Pd2Pt3 (R-3m)

This crystal was derived from Pd2Ni3 (R-3m; itself made from Ni by substitution) by replacing Ni by Pt.

The geometry is from PBE (VASP, 450 eV cutoff) under symmetry constraints. Single-point runs followed with SCAN (VASP). Values from the machine-learned potential MACE-MPA-0 follow a separate relaxation.

Computing times, on virtual CPUs of a shared server
Method | k-points | One run
PBE (VASP) | 15×15×15 | 87 s on 8 CPUs
SCAN (VASP) | 15×15×15 | 13 min on 8 CPUs
MACE-MPA-0 | n/a | under 1 s on 1 CPU
One run is the wall time to compute the 5-atom cell from scratch, at fixed geometry with those k-points, plus any analysis of its bands, orbitals and charges, which differs between methods.

The density of states is a broadened average over interpolated bands, and can be 20% or more from the value at the Fermi level itself.

{"space_group": "R-3m (No. 166, hexagonal axes)", "abc_angstrom": [2.788, 2.788, 34.409], "angles": [90, 90, 120], "sites": [["Pt", "6c", 0, 0, 0.2995], ["Pt", "3b", 0, 0, 0.5], ["Pd", "6c", 0, 0, 0.1001]]}

Method | Formation energy (eV/atom) | Volume per atom (Å³) | Bulk modulus (GPa) | Density of states at E_F (states/eV per atom)
PBE | −0.029 | 15.44 | n/a | 1.90
MACE-MPA-0 | −0.032 | 15.51 | 213 | n/a
SCAN | n/a | n/a | n/a | 1.74

It has no band gap in PBE, and the states at the Fermi level are mainly Pt d and Pd d. The force field EAM disagrees on the bulk modulus, giving 270 GPa.

At 0 K, MACE-MPA-0 finds no imaginary vibration in a supercell of 80 atoms.